Relaxed structures: Nb2O5

In Nb2O5, one Nb atom in 8 was replaced by Se, Rh or La. All runs used one cell of 28 atoms, in which the atoms and the lattice relaxed.

Nb2O5 (C2/c), relaxed in r2SCANh:
{"group": "C2/c", "cell": {"a": 12.753, "b": 4.88, "c": 5.565, "beta": 104.62}, "sites": [["Nb", "8f", 0.1403, 0.2426, 0.2504], ["O", "4e", 0, 0.1064, 0.25], ["O", "8f", 0.1099, 0.4449, 0.9732], ["O", "8f", 0.2054, 0.0699, 0.6277]]}

Se substituting for Nb in Nb2O5 (C2/c), 1 in 8, spin-polarized, relaxed in HSE06:
28
Lattice="-6.3863 2.4873 -0.0515 1.3863 4.9286 -5.3603 1.4089 -4.9635 -5.3864" pbc="T T T"
O -3.898 1.838 -9.481
Nb -2.126 1.326 -9.286
O -0.297 0.27 -8.819
O -2.812 -0.364 -8.265
O 0.643 2.714 -7.97
O -1.777 1.933 -7.532
Nb -2.838 -1.314 -6.761
Nb -0.114 1.196 -6.787
O -4.563 3.1 -6.784
Se -3.114 3.993 -6.632
O -1.01 -0.372 -6.096
O -0.983 4.647 -6.025
O -3.62 5.245 -5.641
O -3.489 0.225 -5.519
O -0.028 -2.72 -5.276
O -0.103 2.175 -5.311
O -2.538 -2.176 -4.738
O -2.577 2.781 -4.645
Nb -0.698 -1.212 -4.08
O -5.307 1.88 -4.068
Nb -0.766 3.713 -4.092
Nb -3.48 1.239 -4.045
O -1.76 0.304 -3.384
O -4.375 -0.304 -2.795
O -0.749 2.723 -2.607
O -3.245 2.1 -2.014
Nb -1.451 1.215 -1.357
O -6.03 3.051 -1.4

Se substituting for Nb in Nb2O5 (C2/c), 1 in 8, spin-polarized, relaxed in PBEsol:
28
Lattice="-6.399 2.4836 -0.0491 1.3895 4.9178 -5.3344 1.4182 -4.9441 -5.3509" pbc="T T T"
O -3.91 1.883 -9.43
Nb -2.131 1.317 -9.252
O -0.302 0.301 -8.763
O -2.821 -0.34 -8.23
O 0.653 2.723 -7.907
O -1.786 1.957 -7.472
Nb -0.079 1.199 -6.76
O -4.58 3.072 -6.759
Nb -2.834 -1.306 -6.707
Se -3.054 3.932 -6.602
O -1.017 -0.373 -6.069
O -1.01 4.612 -6
O -3.61 5.224 -5.603
O -3.504 0.228 -5.502
O -0.097 2.184 -5.255
O -0.018 -2.717 -5.226
O -2.525 -2.144 -4.707
O -2.579 2.789 -4.599
Nb -0.706 -1.189 -4.071
O -5.322 1.925 -4.054
Nb -0.758 3.716 -4.07
Nb -3.517 1.239 -3.999
O -1.765 0.318 -3.361
O -4.388 -0.288 -2.803
O -0.746 2.714 -2.561
O -3.248 2.087 -1.999
Nb -1.437 1.2 -1.365
O -6.043 3.006 -1.387

Se substituting for Nb in Nb2O5 (C2/c), 1 in 8, spin-polarized, relaxed in r2SCAN:
28
Lattice="-6.4144 2.4903 -0.0384 1.4026 4.9327 -5.3572 1.4299 -4.9595 -5.3747" pbc="T T T"
O -3.896 1.883 -9.457
Nb -2.12 1.333 -9.277
O -0.28 0.293 -8.802
O -2.813 -0.361 -8.274
O 0.669 2.736 -7.923
O -1.772 1.943 -7.503
Nb -0.089 1.2 -6.766
O -4.573 3.083 -6.777
Nb -2.835 -1.312 -6.749
Se -3.106 3.985 -6.638
O -1.003 -0.377 -6.087
O -0.973 4.635 -6.017
O -3.63 5.259 -5.651
O -3.502 0.238 -5.533
O -0.079 2.17 -5.261
O -0.005 -2.73 -5.23
O -2.53 -2.158 -4.719
O -2.571 2.791 -4.612
Nb -0.691 -1.202 -4.063
O -5.322 1.921 -4.054
Nb -0.754 3.725 -4.074
Nb -3.501 1.248 -4.034
O -1.765 0.314 -3.375
O -4.406 -0.308 -2.817
O -0.736 2.737 -2.563
O -3.254 2.092 -2
O -6.053 3.02 -1.389
Nb -1.442 1.21 -1.348

Se substituting for Nb in Nb2O5 (C2/c), 1 in 8, spin-polarized, relaxed in r2SCANh:
28
Lattice="-6.3917 2.4824 -0.032 1.4026 4.9162 -5.3413 1.4294 -4.9459 -5.3617" pbc="T T T"
O -3.876 1.873 -9.429
Nb -2.106 1.331 -9.242
O -0.271 0.289 -8.774
O -2.797 -0.364 -8.251
O 0.675 2.726 -7.897
O -1.757 1.934 -7.478
Nb -2.822 -1.31 -6.731
Nb -0.082 1.194 -6.741
O -4.542 3.077 -6.748
Se -3.091 3.981 -6.611
O -0.994 -0.379 -6.068
O -0.973 4.619 -6.001
O -3.608 5.243 -5.632
O -3.486 0.235 -5.516
O -0.001 -2.727 -5.213
O -0.073 2.157 -5.243
O -2.518 -2.154 -4.705
O -2.559 2.782 -4.606
Nb -0.752 3.708 -4.058
Nb -0.686 -1.202 -4.047
Nb -3.483 1.242 -4.027
O -5.299 1.91 -4.038
O -1.754 0.313 -3.365
O -4.378 -0.312 -2.8
O -0.731 2.731 -2.552
O -3.24 2.085 -1.993
O -6.033 3.011 -1.382
Nb -1.44 1.206 -1.338

Rh substituting for Nb in Nb2O5 (C2/c), 1 in 8, spin-polarized, relaxed in HSE06:
28
Lattice="-6.3271 2.3919 -0.0573 1.4499 4.9508 -5.3903 1.3624 -4.8458 -5.3168" pbc="T T T"
O 2.45 -0.41 -9.347
Nb -2.064 1.364 -9.342
O -0.318 0.391 -8.728
O -2.822 -0.242 -8.194
O 0.715 2.772 -7.947
O -1.789 2.13 -7.428
Nb 0.024 1.202 -6.757
O -4.554 3.033 -6.753
Nb -2.806 -1.192 -6.704
Rh -2.722 3.745 -6.603
O -1.021 -0.326 -6.059
O -0.951 4.574 -6.103
O -3.532 0.271 -5.482
O -3.448 5.2 -5.532
O -0.062 -2.696 -5.227
O -0.042 2.22 -5.243
O -2.545 2.849 -4.784
O -2.541 -2.082 -4.681
Nb -3.459 1.366 -4.071
Nb -0.627 3.704 -4.083
Nb -0.742 -1.215 -4.044
O -5.28 1.857 -4.038
O -1.792 0.331 -3.379
O -4.243 -0.359 -2.728
O -0.752 2.695 -2.611
O -3.231 2.064 -2.065
Nb -1.415 1.151 -1.404
O -5.964 2.949 -1.421

Rh substituting for Nb in Nb2O5 (C2/c), 1 in 8, spin-polarized, relaxed in PBEsol:
28
Lattice="-6.3559 2.39 -0.0514 1.4496 4.916 -5.3326 1.3686 -4.8552 -5.298" pbc="T T T"
O 2.436 -0.418 -9.302
Nb -2.113 1.329 -9.272
O -0.338 0.368 -8.671
O -2.845 -0.26 -8.16
O 0.713 2.728 -7.857
O -1.809 2.098 -7.358
Nb -2.825 -1.235 -6.653
Nb 0.028 1.173 -6.713
O -4.556 2.994 -6.699
Rh -2.742 3.703 -6.545
O -0.974 4.526 -6.052
O -1.029 -0.362 -6.028
O -3.554 0.248 -5.469
O -3.477 5.167 -5.499
O -0.05 -2.718 -5.176
O -0.051 2.188 -5.181
O -2.548 -2.081 -4.65
O -2.559 2.82 -4.725
Nb -0.74 -1.213 -4.038
O 1.042 -0.505 -3.97
Nb -3.507 1.306 -4.005
Nb -0.658 3.691 -4.046
O -1.775 0.332 -3.362
O -4.237 -0.322 -2.76
O -0.749 2.677 -2.549
O -3.228 2.048 -2.025
Nb -1.404 1.133 -1.39
O -5.979 2.896 -1.392

Rh substituting for Nb in Nb2O5 (C2/c), 1 in 8, spin-polarized, relaxed in r2SCAN:
28
Lattice="-6.3583 2.3938 -0.0347 1.4695 4.9374 -5.3665 1.3847 -4.8587 -5.3161" pbc="T T T"
O 2.477 -0.401 -9.339
Nb -2.071 1.346 -9.318
O -0.304 0.379 -8.706
O -2.826 -0.264 -8.2
O 0.745 2.76 -7.88
O -1.782 2.103 -7.389
Nb -2.806 -1.22 -6.69
Nb 0.045 1.187 -6.721
O -4.548 2.992 -6.715
Rh -2.724 3.726 -6.585
O -0.946 4.551 -6.076
O -1.011 -0.351 -6.045
O -3.544 0.267 -5.492
O -3.468 5.198 -5.531
O -0.034 -2.722 -5.178
O -0.023 2.194 -5.188
O -2.536 -2.083 -4.66
O -2.54 2.841 -4.745
Nb -0.728 -1.216 -4.025
O 1.059 -0.51 -3.98
Nb -3.481 1.338 -4.045
Nb -0.63 3.706 -4.048
O -1.776 0.336 -3.37
O -4.251 -0.355 -2.764
O -0.737 2.701 -2.551
O -3.231 2.055 -2.035
Nb -1.407 1.145 -1.378
O -5.983 2.912 -1.387

Rh substituting for Nb in Nb2O5 (C2/c), 1 in 8, spin-polarized, relaxed in r2SCANh:
28
Lattice="-6.3345 2.3859 -0.0305 1.4714 4.9311 -5.3615 1.3834 -4.8416 -5.302" pbc="T T T"
O 2.482 -0.392 -9.32
Nb -2.046 1.35 -9.301
O -0.292 0.385 -8.686
O -2.807 -0.259 -8.18
O 0.753 2.763 -7.867
O -1.765 2.106 -7.377
Nb -2.79 -1.206 -6.675
Nb 0.052 1.188 -6.706
O -4.527 2.989 -6.7
Rh -2.705 3.722 -6.573
O -0.933 4.547 -6.065
O -1.003 -0.343 -6.028
O -3.526 0.272 -5.476
O -3.446 5.189 -5.52
O -0.031 -2.71 -5.165
O -0.016 2.192 -5.179
O -2.522 2.843 -4.741
O -2.523 -2.075 -4.649
Nb -0.724 -1.212 -4.009
Nb -3.457 1.351 -4.044
O -5.274 1.875 -4
Nb -0.615 3.697 -4.04
O -1.775 0.335 -3.359
O -4.24 -0.365 -2.743
O -0.733 2.698 -2.55
O -3.22 2.05 -2.034
Nb -1.404 1.145 -1.373
O -5.962 2.91 -1.385

La substituting for Nb in Nb2O5 (C2/c), 1 in 8, spin-polarized, relaxed in HSE06:
28
Lattice="-6.4338 2.4469 0.0685 1.5463 4.9787 -5.5033 1.4918 -4.9534 -5.4982" pbc="T T T"
Nb -1.84 1.236 -9.51
O -3.718 1.876 -9.284
O -0.175 0.267 -8.967
O -2.644 -0.382 -8.265
O 1 2.692 -8.083
O -1.536 2.031 -7.621
La -2.881 3.834 -7.083
Nb -2.692 -1.29 -6.759
O 1.593 0.362 -6.797
Nb -0.012 1.178 -6.749
O -1.033 -0.344 -6.051
O -0.707 4.736 -6.047
O -3.407 0.412 -5.642
O -3.619 5.412 -5.559
O 0.035 -2.635 -5.358
O 0.037 2.247 -5.273
O -2.512 2.865 -4.78
O -2.423 -2.165 -4.72
Nb -0.517 3.746 -4.082
Nb -0.689 -1.247 -4.017
Nb -3.427 1.507 -4.007
O -5.297 1.888 -3.952
O -4.235 -0.424 -3.918
O -1.81 0.246 -3.317
O -0.778 2.683 -2.653
O -3.307 1.991 -2.017
Nb -1.381 1.227 -1.283
O -5.998 3.11 -1.199

La substituting for Nb in Nb2O5 (C2/c), 1 in 8, spin-polarized, relaxed in PBEsol:
28
Lattice="-6.4432 2.4416 0.1252 1.5893 4.9442 -5.4201 1.5457 -4.9365 -5.4271" pbc="T T T"
Nb -1.808 1.217 -9.33
O -3.648 1.914 -9.094
O -0.099 0.271 -8.782
O -2.589 -0.375 -8.157
O 1.108 2.625 -7.901
O -1.452 2.036 -7.467
La -2.844 3.817 -7.012
Nb -2.655 -1.305 -6.625
O 1.709 0.284 -6.607
Nb 0.095 1.152 -6.637
O -0.965 -0.373 -5.95
O -0.703 4.677 -5.939
O -3.337 0.372 -5.553
O -3.59 5.376 -5.48
O 0.115 -2.641 -5.218
O 0.114 2.216 -5.142
O -2.431 2.874 -4.685
O -2.356 -2.169 -4.645
O 1.124 -0.47 -3.962
Nb -3.463 1.523 -3.979
Nb -0.516 3.735 -4.012
Nb -0.662 -1.231 -3.923
O -4.219 -0.387 -3.846
O -1.79 0.257 -3.246
O -0.755 2.671 -2.549
O -3.3 1.97 -1.975
Nb -1.381 1.209 -1.261
O -6.018 3.045 -1.132

La substituting for Nb in Nb2O5 (C2/c), 1 in 8, spin-polarized, relaxed in r2SCAN:
28
Lattice="-6.4497 2.4433 0.1091 1.585 4.971 -5.4843 1.5301 -4.9468 -5.4798" pbc="T T T"
Nb -1.81 1.239 -9.449
O -3.669 1.921 -9.198
O -0.118 0.279 -8.903
O -2.614 -0.382 -8.247
O 1.092 2.672 -8.005
O -1.475 2.044 -7.558
La -2.862 3.848 -7.082
Nb -2.665 -1.299 -6.721
O 1.667 0.324 -6.723
Nb 0.054 1.169 -6.694
O -0.988 -0.364 -6.021
O -0.686 4.705 -6.012
O -3.374 0.416 -5.637
O -3.613 5.408 -5.533
O 0.089 -2.652 -5.284
O 0.094 2.225 -5.194
O -2.389 -2.164 -4.688
O -2.467 2.885 -4.744
Nb -0.665 -1.242 -3.971
Nb -3.434 1.519 -4.013
Nb -0.504 3.749 -4.043
O -4.226 -0.43 -3.938
O -5.304 1.934 -3.9
O -1.804 0.249 -3.292
O -0.76 2.688 -2.59
O -3.308 1.972 -1.994
Nb -1.38 1.212 -1.263
O -6.014 3.065 -1.163

La substituting for Nb in Nb2O5 (C2/c), 1 in 8, spin-polarized, relaxed in r2SCANh:
28
Lattice="-6.433 2.4373 0.1053 1.5771 4.957 -5.4759 1.5225 -4.9361 -5.4743" pbc="T T T"
Nb -1.805 1.23 -9.44
O -3.666 1.908 -9.188
O -0.125 0.274 -8.896
O -2.609 -0.388 -8.234
O 1.079 2.665 -8.003
O -1.479 2.035 -7.552
La -2.86 3.836 -7.069
Nb -2.658 -1.298 -6.715
O 1.649 0.328 -6.724
Nb 0.044 1.167 -6.687
O -0.993 -0.362 -6.012
O -0.685 4.693 -6.003
O -3.374 0.425 -5.638
O -3.608 5.398 -5.524
O 0.078 -2.647 -5.287
O 0.085 2.22 -5.191
O -2.389 -2.157 -4.682
O -2.47 2.873 -4.74
Nb -0.664 -1.242 -3.972
Nb -3.416 1.514 -4
Nb -0.5 3.738 -4.037
O -4.212 -0.432 -3.94
O -5.285 1.911 -3.898
O -1.802 0.246 -3.29
O -0.764 2.68 -2.594
O -3.3 1.966 -1.99
Nb -1.374 1.21 -1.258
O -5.995 3.063 -1.162
